Relaxed structures: Mg3CdF8

One point defect at a time was put into Mg3CdF8: F vacancy (site 3 of 4); F vacancy (site 4 of 4); Mg vacancy (site 2 of 2). The perfect cell has 24 atoms. Its lattice was held, and the atoms relaxed.

Mg3CdF8 (P2/m), relaxed in r2SCAN (VASP):
{"group": "P2/m", "cell": {"a": 4.711, "b": 3.122, "c": 9.656, "beta": 90.27}, "sites": [["Cd", "1c", 0, 0, 0.5], ["F", "2m", 0.3038, 0, 0.1415], ["F", "2m", 0.3048, 0, 0.6774], ["F", "2n", 0.1947, 0.5, 0.9092], ["F", "2n", 0.2342, 0.5, 0.3854], ["Mg", "1a", 0, 0, 0], ["Mg", "2n", 0.4965, 0.5, 0.7685]]}

Mg3CdF8 (P2/m), relaxed in PBEsol (VASP):
{"group": "P2/m", "cell": {"a": 4.733, "b": 3.138, "c": 9.663, "beta": 90.26}, "sites": [["Cd", "1c", 0, 0, 0.5], ["F", "2m", 0.305, 0, 0.1416], ["F", "2m", 0.3075, 0, 0.6756], ["F", "2n", 0.1935, 0.5, 0.9085], ["F", "2n", 0.2297, 0.5, 0.3858], ["Mg", "1a", 0, 0, 0], ["Mg", "2n", 0.4968, 0.5, 0.7677]]}

Mg3CdF8 (P2/m), relaxed in PBE+D3(BJ) (SIESTA):
{"group": "P2/m", "cell": {"a": 4.759, "b": 3.206, "c": 9.779, "beta": 90.18}, "sites": [["Cd", "1c", 0, 0, 0.5], ["F", "2m", 0.3031, 0, 0.1434], ["F", "2m", 0.305, 0, 0.6767], ["F", "2n", 0.1954, 0.5, 0.9097], ["F", "2n", 0.2316, 0.5, 0.3888], ["Mg", "1a", 0, 0, 0], ["Mg", "2n", 0.4977, 0.5, 0.7672]]}

A neutral F vacancy (site 3 of 4) in Mg3CdF8 (P2/m), 24-atom cell, spin-polarized, relaxed in r2SCAN (VASP):
23
Lattice="-4.7106 3.1216 0.0113 4.7106 3.1216 -0.0113 0.0226 3.1216 -9.6565" pbc="T T T"
F -0.961 4.611 -8.911
F -0.9 7.732 -8.904
F -3.276 6.178 -8.397
F 1.434 6.166 -8.409
Mg -2.39 4.611 -7.469
Mg 2.417 4.611 -7.534
F -1.409 6.149 -6.689
F 3.302 6.194 -6.7
F -3.693 4.612 -5.964
F 1.237 4.61 -6.035
Cd -0.064 3.181 -4.888
Cd -0.062 6.041 -4.889
F 3.809 4.61 -3.731
F 1.626 3.008 -3.316
F 1.627 6.213 -3.316
Mg 2.406 4.611 -2.372
Mg -2.438 4.61 -2.257
F 3.305 3 -1.494
F -1.405 3.1 -1.483
F 0.859 1.489 -0.984
F 0.934 4.611 -1.036
Mg -0.02 3.053 -0.077
Mg -0.021 6.169 -0.077

A neutral F vacancy (site 3 of 4) in Mg3CdF8 (P2/m), 24-atom cell, spin-polarized, relaxed in PBEsol (VASP):
23
Lattice="-4.7327 3.1384 0.0109 4.7327 3.1384 -0.0109 0.0218 3.1384 -9.663" pbc="T T T"
F -0.955 4.636 -8.907
F -0.894 7.774 -8.9
F -3.279 6.21 -8.407
F 1.454 6.2 -8.418
Mg -2.402 4.636 -7.466
Mg 2.429 4.636 -7.532
F -1.434 6.182 -6.668
F 3.299 6.228 -6.678
F 1.211 4.636 -6.051
F -3.732 4.636 -5.97
Cd -0.056 3.196 -4.892
Cd -0.056 6.075 -4.892
F 3.834 4.636 -3.75
F 1.641 3.025 -3.329
F 1.641 6.246 -3.329
Mg 2.418 4.636 -2.382
Mg -2.449 4.636 -2.263
F 3.32 3.016 -1.499
F -1.413 3.117 -1.488
F 0.86 1.497 -0.988
F 0.935 4.636 -1.042
Mg -0.017 3.069 -0.076
Mg -0.017 6.202 -0.076

A neutral F vacancy (site 3 of 4) in Mg3CdF8 (P2/m), 24-atom cell, spin-polarized, relaxed in PBE+D3(BJ) (SIESTA):
23
Lattice="-4.7586 3.2057 0.0077 4.7586 3.2057 -0.0077 0.0152 3.2057 -9.7795" pbc="T T T"
F -1.006 4.735 -9.052
F -0.934 7.941 -9.028
F 1.421 6.324 -8.484
F -3.338 6.354 -8.476
Mg -2.434 4.737 -7.562
Mg 2.426 4.737 -7.606
F -1.412 6.306 -6.791
F 3.346 6.373 -6.799
F -3.741 4.736 -6.018
F 1.3 4.736 -6.012
Cd -0.076 3.263 -4.957
Cd -0.076 6.208 -4.957
F 3.881 4.735 -3.784
F 1.649 3.093 -3.377
F 1.647 6.373 -3.376
Mg 2.434 4.733 -2.417
Mg -2.471 4.733 -2.312
F 3.346 3.072 -1.539
F -1.412 3.19 -1.532
F 0.865 1.529 -0.989
F 0.946 4.735 -1.042
Mg -0.03 3.135 -0.077
Mg -0.031 6.335 -0.077

A neutral F vacancy (site 4 of 4) in Mg3CdF8 (P2/m), 24-atom cell, spin-polarized, relaxed in r2SCAN (VASP):
23
Lattice="-4.7106 3.1216 0.0113 4.7106 3.1216 -0.0113 0.0226 3.1216 -9.6565" pbc="T T T"
Mg -0.02 3.229 -9.519
Mg -0.02 6.136 -9.519
F -0.756 7.804 -8.856
F -0.912 4.682 -8.676
F -3.112 6.132 -8.505
F 1.598 6.355 -8.516
Mg 2.45 4.682 -7.486
Mg -2.328 4.682 -7.291
F 0.814 4.682 -6.542
F 3.202 6.196 -6.53
F -1.508 6.29 -6.519
F -3.77 4.682 -6.027
Cd 0.155 3.28 -4.819
Cd 0.155 6.084 -4.819
F 3.769 4.682 -3.86
F -1.519 4.682 -3.832
F 1.328 3.275 -2.676
F 1.328 6.089 -2.676
Mg 2.63 4.682 -2.382
Mg -2.436 4.682 -2.167
F 3.414 3.12 -1.351
F -1.296 3.123 -1.34
F 0.926 1.561 -0.749

A neutral F vacancy (site 4 of 4) in Mg3CdF8 (P2/m), 24-atom cell, spin-polarized, relaxed in PBEsol (VASP):
23
Lattice="-4.7327 3.1384 0.0109 4.7327 3.1384 -0.0109 0.0218 3.1384 -9.663" pbc="T T T"
Mg -0.028 3.248 -9.526
Mg -0.028 6.167 -9.526
F -0.766 7.846 -8.876
F -0.924 4.708 -8.682
F -3.142 6.166 -8.497
F 1.591 6.387 -8.508
Mg 2.462 4.708 -7.486
Mg -2.343 4.708 -7.283
F 3.239 6.23 -6.551
F 0.839 4.708 -6.502
F -1.494 6.324 -6.541
F -3.76 4.708 -5.977
Cd 0.139 3.297 -4.818
Cd 0.139 6.118 -4.818
F 3.774 4.708 -3.89
F -1.494 4.708 -3.832
F 1.335 3.289 -2.699
F 1.335 6.126 -2.699
Mg 2.639 4.708 -2.398
Mg -2.448 4.708 -2.177
F 3.422 3.143 -1.357
F -1.311 3.134 -1.346
F 0.927 1.569 -0.752

A neutral F vacancy (site 4 of 4) in Mg3CdF8 (P2/m), 24-atom cell, spin-polarized, relaxed in PBE+D3(BJ) (SIESTA):
23
Lattice="-4.7586 3.2057 0.0077 4.7586 3.2057 -0.0077 0.0152 3.2057 -9.7795" pbc="T T T"
Mg -0.02 3.314 -9.644
Mg -0.02 6.303 -9.644
F -0.752 8.014 -8.981
F -0.926 4.808 -8.8
F -3.134 6.306 -8.612
F 1.624 6.516 -8.62
Mg 2.471 4.808 -7.556
Mg -2.356 4.808 -7.366
F 0.803 4.808 -6.585
F 3.23 6.366 -6.603
F -1.529 6.456 -6.596
F -3.837 4.808 -6.092
Cd 0.156 3.358 -4.868
Cd 0.156 6.259 -4.868
F -1.551 4.808 -3.927
F 3.777 4.808 -3.942
F 1.323 3.37 -2.701
F 1.323 6.247 -2.701
Mg 2.653 4.808 -2.406
Mg -2.45 4.808 -2.211
F -1.303 3.211 -1.377
F 3.456 3.2 -1.385
F 0.945 1.603 -0.757

A neutral Mg vacancy (site 2 of 2) in Mg3CdF8 (P2/m), 24-atom cell, spin-polarized, relaxed in r2SCAN (VASP):
{"group": "C2/m", "cell": {"a": 9.421, "b": 6.243, "c": 10.724, "beta": 115.78}, "sites": [["Cd", "4i", 0.2438, 0, 0.5006], ["F", "4i", 0.0857, 0.5, 0.8601], ["F", "4i", 0.1126, 0, 0.8734], ["F", "4i", 0.1448, 0, 0.653], ["F", "4i", 0.1617, 0.5, 0.6588], ["F", "8j", 0.0926, 0.2534, 0.3669], ["F", "8j", 0.1559, 0.2815, 0.1047], ["Mg", "2b", 0, 0.5, 0], ["Mg", "8j", 0.1291, 0.2563, 0.7633]]}

A neutral Mg vacancy (site 2 of 2) in Mg3CdF8 (P2/m), 24-atom cell, spin-polarized, relaxed in PBEsol (VASP):
{"group": "C2/m", "cell": {"a": 9.465, "b": 6.277, "c": 10.74, "beta": 115.88}, "sites": [["Cd", "4i", 0.2317, 0, 0.4888], ["F", "4i", 0.0769, 0, 0.8465], ["F", "4i", 0.0907, 0.5, 0.8622], ["F", "4i", 0.1453, 0, 0.6484], ["F", "4i", 0.1753, 0.5, 0.6672], ["F", "8j", 0.0891, 0.2703, 0.3803], ["F", "8j", 0.1538, 0.2888, 0.1104], ["Mg", "2b", 0, 0.5, 0], ["Mg", "8j", 0.1287, 0.2543, 0.7653]]}

A neutral Mg vacancy (site 2 of 2) in Mg3CdF8 (P2/m), 24-atom cell, spin-polarized, relaxed in PBE+D3(BJ) (SIESTA):
{"group": "C2/m", "cell": {"a": 9.517, "b": 6.411, "c": 10.862, "beta": 115.8}, "sites": [["Cd", "4i", 0.2384, 0, 0.4951], ["F", "4i", 0.0902, 0.5, 0.8622], ["F", "4i", 0.0966, 0, 0.8642], ["F", "4i", 0.1375, 0, 0.6468], ["F", "4i", 0.16, 0.5, 0.6585], ["F", "8j", 0.0973, 0.2603, 0.3698], ["F", "8j", 0.1529, 0.282, 0.1086], ["Mg", "2b", 0, 0.5, 0], ["Mg", "8j", 0.1272, 0.2533, 0.7631]]}
